Relaxed structures: NdZnSbO

Biaxial strain was applied to NdZnSbO in the (001) plane. Positive strain is tensile. Indices refer to the conventional cell of the ordered crystal (P4/nmm). The atoms and the rest of the lattice relaxed, so that the only stress is the imposed one.

NdZnSbO (P4/nmm), -1.5% biaxial strain in the (001) plane, spin-polarized, relaxed in LDA (VASP):
{"group": "P4/nmm", "origin": 2, "cell": {"a": 3.991, "c": 9.488}, "sites": [["Nd", "2c", 0.25, 0.25, 0.8826], ["O", "2a", 0.25, 0.75, 0], ["Sb", "2c", 0.25, 0.25, 0.3135], ["Zn", "2b", 0.25, 0.75, 0.5]]}

NdZnSbO (P4/nmm), -0.75% biaxial strain in the (001) plane, spin-polarized, relaxed in LDA (VASP):
{"group": "P4/nmm", "origin": 2, "cell": {"a": 4.021, "c": 9.406}, "sites": [["Nd", "2c", 0.25, 0.25, 0.8832], ["O", "2a", 0.25, 0.75, 0], ["Sb", "2c", 0.25, 0.25, 0.3132], ["Zn", "2b", 0.25, 0.75, 0.5]]}

NdZnSbO (P4/nmm), +0.75% biaxial strain in the (001) plane, spin-polarized, relaxed in LDA (VASP):
{"group": "P4/nmm", "origin": 2, "cell": {"a": 4.082, "c": 9.247}, "sites": [["Nd", "2c", 0.25, 0.25, 0.8846], ["O", "2a", 0.25, 0.75, 0], ["Sb", "2c", 0.25, 0.25, 0.3126], ["Zn", "2b", 0.25, 0.75, 0.5]]}

NdZnSbO (P4/nmm), +1.5% biaxial strain in the (001) plane, spin-polarized, relaxed in LDA (VASP):
{"group": "P4/nmm", "origin": 2, "cell": {"a": 4.112, "c": 9.166}, "sites": [["Nd", "2c", 0.25, 0.25, 0.8854], ["O", "2a", 0.25, 0.75, 0], ["Sb", "2c", 0.25, 0.25, 0.3123], ["Zn", "2b", 0.25, 0.75, 0.5]]}

NdZnSbO (P4/nmm), +1.5% biaxial strain in the (001) plane, other dimensions held, spin-polarized, relaxed in LDA (VASP):
{"group": "P4/nmm", "origin": 2, "cell": {"a": 4.112, "c": 9.327}, "sites": [["Nd", "2c", 0.25, 0.25, 0.8868], ["O", "2a", 0.25, 0.75, 0], ["Sb", "2c", 0.25, 0.25, 0.3143], ["Zn", "2b", 0.25, 0.75, 0.5]]}
